Computed properties of BaSrAg2Zn2 (P-3m1)

The starting structure is a calculated one from the Alexandria database (agm004753245).

r2SCAN: meta-GGA DFT (our DFT code), gave the structure
HSE06: hybrid DFT (our DFT code), relaxed for itself

Computing times, on virtual CPUs of a shared AMD EPYC server
Method | k-points | One run
r2SCAN (our DFT code) | 9×9×4 | 41 s on 1 CPU
r2SCAN+SOC (our DFT code) | 9×9×4 | 96 s on 1 CPU
MS-B86bl (VASP) | 9×9×4 | not given
HSE06 (our DFT code) | 7×7×3 | 44 s on 4 CPUs
One run is the wall time to compute the 6-atom cell from scratch, at fixed geometry with those k-points, plus any analysis of its bands, orbitals and charges, which differs between methods.

The plasma energy is the unscreened one, from the bands' slopes on the Fermi surface, which was sampled on a fine grid of its own, and not on the k-mesh. It is not the plasmon's energy, which is shifted by transitions between bands. Among metals that have been measured, Drude fits to optical data mostly come within 10% of such values for simple and noble metals. They are up to about 40% lower for transition metals and their compounds, and lower still for strongly correlated ones. The mean over directions is a root mean square, and can be far from the value in any one direction: here the values in the basal plane and along c differ by a factor of up to 1.8. The resistivity is only the part that phonons cause in a perfect, ordered crystal, by the Boltzmann equation with harmonic phonons and no thermal expansion. In tests, half of 74 compounds measured 1.1 to 2 times r2SCAN's value, or 1.2 to 2.1 times PBEsol's, in part from their defects. A quarter measured more, carbides often several times as much, and a few about a third less than was computed. The mean over directions is the inverse of the mean conductivity, and is near a polycrystal's value. HSE06 tends to make a metal's bands too wide and its moments too large, so a GGA is often nearer to measurement.

data_BaSrAg2Zn2
_symmetry_space_group_name_H-M 'P-3m1'
_symmetry_Int_Tables_number 164
_cell_length_a 4.634
_cell_length_b 4.634
_cell_length_c 8.856
_cell_angle_alpha 90
_cell_angle_beta 90
_cell_angle_gamma 120
loop_
_atom_site_label
_atom_site_fract_x
_atom_site_fract_y
_atom_site_fract_z
Zn1 0.6667 0.3333 0.2668
Sr1 0 0 0.5
Ag1 0.3333 0.6667 0.2678
Ba1 0 0 0

Property | Method and value
Formation energy (eV/atom) | r2SCAN gives −0.255, HSE06 gives −0.234
Volume per atom (Å³) | r2SCAN gives 27.45, HSE06 gives 28.38
Resistivity from phonons at 300 K (mean over directions), in μΩ cm | r2SCAN gives 21.6
Drude plasma energy (mean over directions), in eV | r2SCAN gives 4.52

It has no band gap in r2SCAN. It has none in HSE06 either. LDA in the program VASP disagrees on the volume per atom, giving 25.01 Å³.

At 0 K, r2SCAN finds no imaginary vibration in a supercell of 108 atoms.